Relaxed structures: SrO

Hydrostatic pressure was applied to SrO. The atoms and the lattice relaxed at each pressure.

SrO (Fm-3m), at 4 GPa, relaxed in PBEsol (VASP):
{"group": "Fm-3m", "cell": {"a": 5.068}, "sites": [["O", "4a", 0, 0, 0], ["Sr", "4b", 0, 0, 0.5]]}

SrO (Fm-3m), at 4 GPa, relaxed in AM05 (Quantum ESPRESSO):
{"group": "Fm-3m", "cell": {"a": 5.067}, "sites": [["O", "4a", 0, 0, 0], ["Sr", "4b", 0, 0, 0.5]]}

SrO (Fm-3m), at 8 GPa, relaxed in PBEsol (VASP):
{"group": "Fm-3m", "cell": {"a": 5.012}, "sites": [["O", "4a", 0, 0, 0], ["Sr", "4b", 0, 0, 0.5]]}

SrO (Fm-3m), at 8 GPa, relaxed in AM05 (Quantum ESPRESSO):
{"group": "Fm-3m", "cell": {"a": 5.009}, "sites": [["O", "4a", 0, 0, 0], ["Sr", "4b", 0, 0, 0.5]]}

SrO (Fm-3m), at 12 GPa, relaxed in AM05 (Quantum ESPRESSO):
{"group": "Fm-3m", "cell": {"a": 4.959}, "sites": [["O", "4a", 0, 0, 0], ["Sr", "4b", 0, 0, 0.5]]}

SrO (Fm-3m), at 16 GPa, relaxed in PBEsol (VASP):
{"group": "Fm-3m", "cell": {"a": 4.921}, "sites": [["O", "4a", 0, 0, 0], ["Sr", "4b", 0, 0, 0.5]]}

SrO (Fm-3m), at 16 GPa, relaxed in AM05 (Quantum ESPRESSO):
{"group": "Fm-3m", "cell": {"a": 4.915}, "sites": [["O", "4a", 0, 0, 0], ["Sr", "4b", 0, 0, 0.5]]}
